Hf3Nb3Si2 (R32)

This crystal was built from Ta3Nb3Ge2 (R32; itself made from Nb3Ge by substitution) by replacing Ge by Si, then replacing Ta by Hf.

How was it computed?
PBEsol: plane-wave DFT (GPAW), gave the structure
MACE-MPA-0: machine-learned potential, relaxed for itself
r2SCAN: meta-GGA DFT (VASP), at the PBEsol geometry

Computing times, on virtual CPUs of a shared server
Method | k-points | One run
PBEsol (GPAW) | 8×8×8 | 2.4 min on 4 CPUs
r2SCAN (VASP) | 8×8×8 | not given
MACE-MPA-0 | n/a | under 1 s on 1 CPU
One run is the wall time to compute the 8-atom cell from scratch, at fixed geometry with those k-points, plus any analysis of its bands, orbitals and charges, which differs between methods.

The density of states is a broadened average over interpolated bands, and can be 20% or more from the value at the Fermi level itself.

Where are the atoms?
The crystal is trigonal (R32). Its primitive cell in POSCAR format:
Hf3Nb3Si2
1.0
3.0052 2.1189 3.6701
3.0052 -4.2379 0
3.0052 2.1189 -3.6701
Si Nb Hf
2 3 3
Direct
0.7545 0.7545 0.7545
0.2455 0.2455 0.2455
0.7542 0 0.2458
0.2458 0.7542 0
0 0.2458 0.7542
0.7532 0.5 0.2468
0.2468 0.7532 0.5
0.5 0.2468 0.7532

What is known of its stability?
At 0 K, MACE-MPA-0 finds no imaginary vibration in a supercell of 64 atoms.

What does the calculation predict?
Formation energy (eV/atom): PBEsol gives −0.322, MACE-MPA-0 gives −0.357
Volume per atom (Å³): PBEsol gives 17.53, MACE-MPA-0 gives 17.48
Bulk modulus (GPa): MACE-MPA-0 gives 177
Density of states at E_F (states/eV per atom): PBEsol gives 1.22, r2SCAN gives 1.11

It has no band gap in PBEsol, and the states at the Fermi level are mainly Nb d and Hf d.